Relaxed structures: CuInSn2O6

In CuInSn2O6, every In atom was replaced by Al or Sc. Each began in the structure of CuInSn2O6, and the atoms and the lattice relaxed within its symmetry.

CuInSn2O6 (Amm2), spin-polarized, unstable to distortion according to a learned potential, relaxed in PBEsol (VASP):
{"group": "Amm2", "cell": {"a": 7.946, "b": 5.67, "c": 6.008}, "sites": [["Cu", "2a", 0, 0, 0.8924], ["In", "2b", 0.5, 0, 0.9071], ["O", "2a", 0, 0, 0.5647], ["O", "2b", 0.5, 0, 0.5503], ["O", "8f", 0.2735, 0.2196, 0.8154], ["Sn", "4c", 0.2478, 0, 0.5189]]}

CuInSn2O6 (Amm2), spin-polarized, unstable to distortion according to a learned potential, relaxed in LDA (CP2K):
{"group": "Amm2", "cell": {"a": 7.752, "b": 5.659, "c": 5.958}, "sites": [["Cu", "2a", 0, 0, 0.8958], ["In", "2b", 0.5, 0, 0.9111], ["O", "2a", 0, 0, 0.5678], ["O", "2b", 0.5, 0, 0.5532], ["O", "8f", 0.2688, 0.2163, 0.817], ["Sn", "4c", 0.247, 0, 0.509]]}

CuScSn2O6 (Amm2), unstable to distortion according to a learned potential, relaxed in PBEsol (VASP):
{"group": "Amm2", "cell": {"a": 8.044, "b": 5.531, "c": 5.891}, "sites": [["Cu", "2a", 0, 0, 0.9069], ["O", "2a", 0, 0, 0.5733], ["O", "2b", 0.5, 0, 0.5647], ["O", "8f", 0.2883, 0.228, 0.8045], ["Sc", "2b", 0.5, 0, 0.9072], ["Sn", "4c", 0.2477, 0, 0.522]]}

CuScSn2O6 (Amm2), unstable to distortion according to a learned potential, relaxed in LDA (CP2K):
{"group": "Amm2", "cell": {"a": 7.896, "b": 5.473, "c": 5.815}, "sites": [["Cu", "2a", 0, 0, 0.9127], ["O", "2a", 0, 0, 0.5762], ["O", "2b", 0.5, 0, 0.565], ["O", "8f", 0.287, 0.2271, 0.8039], ["Sc", "2b", 0.5, 0, 0.9099], ["Sn", "4c", 0.2471, 0, 0.5173]]}
